Relaxed structures: In4Ga3P3As4

One point defect at a time was put into In4Ga3P3As4: P-on-Ga antisite (site 1 of 3); Ga-on-As antisite (site 1 of 4). The perfect cell has 42 atoms. Its lattice was held, and the atoms relaxed.

A neutral P-on-Ga antisite (site 1 of 3) in In4Ga3P3As4 (Cm), 42-atom cell, spin-polarized, relaxed in r2SCAN:
42
Lattice="-6.1839 3.5703 0 0 7.1405 0 0 2.3802 -23.6456" pbc="T T T"
In -2.062 5.936 -21.306
In -6.173 5.957 -21.308
In -4.134 9.527 -21.308
As -2.062 3.558 -20.295
As -4.114 7.146 -20.296
As -0.009 7.146 -20.296
Ga -2.06 3.565 -17.846
Ga -4.118 7.142 -17.846
Ga -0.002 7.142 -17.846
As -4.121 4.76 -17.061
As 0 4.76 -17.061
As -2.06 8.329 -17.05
In -4.121 4.762 -14.413
In -0.003 4.762 -14.413
In -2.062 8.328 -14.405
As 0 2.382 -13.402
As -2.062 5.949 -13.39
As -4.125 9.522 -13.402
Ga -6.182 5.95 -10.955
Ga -4.122 9.52 -10.955
Ga -2.06 5.949 -10.939
As -2.06 3.563 -10.16
As -4.126 7.143 -10.16
As -6.178 10.714 -10.161
In -2.062 3.557 -7.509
In -4.135 7.148 -7.509
In -6.172 10.718 -7.509
P -4.103 4.772 -6.603
P -0.02 4.773 -6.603
P -2.062 8.308 -6.603
In -4.109 4.769 -4.045
In -0.014 4.77 -4.045
In -2.061 8.316 -4.045
P 0 2.382 -3.231
P -4.122 9.522 -3.231
P -2.061 5.952 -3.002
Ga -0.001 2.38 -0.884
Ga -4.122 9.52 -0.884
P -2.061 5.952 -0.731
P -2.061 3.419 -0.213
P -6.055 3.645 -0.215
P -4.251 7.215 -0.215

A neutral P-on-Ga antisite (site 1 of 3) in In4Ga3P3As4 (Cm), 42-atom cell, spin-polarized, relaxed in PBEsol (doubtful: it relaxed to a cell whose proportions differ from the given one's by over 8%):
42
Lattice="-6.1646 3.5586 0 0.0005 7.118 0 -0.0001 2.3725 -23.5821" pbc="T T T"
In -6.16 5.933 -21.252
In -4.113 9.492 -21.251
In -2.055 5.926 -21.249
As -2.055 3.552 -20.242
As -4.106 7.119 -20.243
As -0.003 7.12 -20.243
Ga -2.055 3.557 -17.785
Ga -4.108 7.118 -17.785
Ga 0 7.119 -17.786
As -4.109 4.745 -17.01
As 0 4.746 -17.009
As -2.054 8.303 -17.005
In -4.107 4.746 -14.369
In -0.003 4.747 -14.369
In -2.054 8.3 -14.365
As -6.164 5.931 -13.361
As -4.11 9.49 -13.361
As -2.055 5.93 -13.347
Ga 0 2.373 -10.913
Ga -2.055 5.931 -10.894
Ga -4.11 9.491 -10.913
As -2.055 3.552 -10.129
As -4.115 7.122 -10.129
As -6.158 10.681 -10.129
In -2.055 3.543 -7.49
In -4.123 7.126 -7.49
In -6.151 10.685 -7.491
P -4.088 4.758 -6.586
P -0.022 4.758 -6.586
P -2.055 8.279 -6.586
In -4.095 4.755 -4.045
In -0.016 4.755 -4.045
In -2.055 8.287 -4.044
P 0 2.374 -3.231
P -4.11 9.492 -3.231
P -2.055 5.932 -3.002
Ga 0 2.372 -0.895
Ga -4.108 9.49 -0.895
P -2.055 5.932 -0.74
P -2.055 3.453 -0.221
P -6.074 3.611 -0.224
P -4.199 7.169 -0.224

A neutral Ga-on-As antisite (site 1 of 4) in In4Ga3P3As4 (Cm), 42-atom cell, relaxed in r2SCAN:
42
Lattice="-6.1839 3.5703 0 0 7.1405 0 0 2.3802 -23.6456" pbc="T T T"
In -2.061 5.951 -21.251
In -6.183 5.95 -21.249
In -4.123 9.521 -21.249
As -2.061 3.571 -20.25
As -4.122 7.141 -20.249
As 0 7.141 -20.249
Ga -2.061 3.57 -17.8
Ga -4.122 7.14 -17.796
Ga -0.001 7.14 -17.796
As -4.122 4.76 -17.024
As -0.001 4.76 -17.025
As -2.061 8.331 -17.023
In -4.107 4.749 -14.371
In -0.015 4.749 -14.372
In -2.061 8.344 -14.37
As -6.175 5.943 -13.361
As -2.061 5.957 -13.358
As -4.132 9.513 -13.361
Ga -0.007 2.382 -10.875
Ga -2.061 5.942 -10.871
Ga -4.116 9.522 -10.876
Ga -2.062 3.567 -10.272
As -4.123 7.139 -10.21
As -6.183 10.709 -10.21
In -4.123 7.142 -7.581
In 0 7.142 -7.581
In -2.061 3.574 -7.546
P -4.129 4.766 -6.668
P -6.177 8.336 -6.668
P -2.061 8.327 -6.67
In -4.121 4.761 -4.12
In -0.001 4.761 -4.12
In -2.061 8.333 -4.122
P -0.002 2.382 -3.233
P -2.061 5.951 -3.233
P -4.121 9.523 -3.233
Ga -6.183 5.95 -0.871
Ga -2.061 5.953 -0.871
Ga -4.123 9.521 -0.871
P -2.061 3.572 -0.167
P -4.123 7.142 -0.165
P 0 7.142 -0.165

A neutral Ga-on-As antisite (site 1 of 4) in In4Ga3P3As4 (Cm), 42-atom cell, relaxed in PBEsol (doubtful: it relaxed to a cell whose proportions differ from the given one's by over 8%):
42
Lattice="-6.1646 3.5586 0 0.0005 7.118 0 -0.0001 2.3725 -23.5821" pbc="T T T"
In -6.163 5.931 -21.203
In -2.055 5.933 -21.206
In -4.11 9.491 -21.203
As -2.055 3.56 -20.201
As -4.109 7.118 -20.199
As 0 7.118 -20.199
Ga -2.055 3.558 -17.753
Ga -4.11 7.118 -17.748
Ga -0.001 7.117 -17.748
As -4.109 4.744 -16.979
As -0.002 4.745 -16.978
As -2.055 8.305 -16.977
In -4.093 4.732 -14.336
In -0.018 4.732 -14.334
In -2.055 8.32 -14.333
As -6.154 5.922 -13.318
As -2.056 5.94 -13.316
As -4.121 9.482 -13.318
Ga -0.009 2.374 -10.838
Ga -2.056 5.919 -10.832
Ga -4.1 9.493 -10.837
Ga -2.054 3.555 -10.228
As -4.112 7.116 -10.177
As 0 7.115 -10.177
In -4.109 7.119 -7.551
In -6.163 10.678 -7.551
In -2.054 3.563 -7.532
P -2.054 8.303 -6.651
P -4.113 4.749 -6.648
P -6.16 8.308 -6.648
In -4.108 4.746 -4.111
In 0 4.746 -4.111
In -2.054 8.307 -4.113
P -0.002 2.375 -3.228
P -2.054 5.932 -3.228
P -4.107 9.493 -3.228
Ga -6.163 5.931 -0.869
Ga -2.054 5.935 -0.869
Ga -4.109 9.49 -0.869
P -2.054 3.561 -0.174
P -4.109 7.119 -0.172
P 0.001 7.119 -0.172
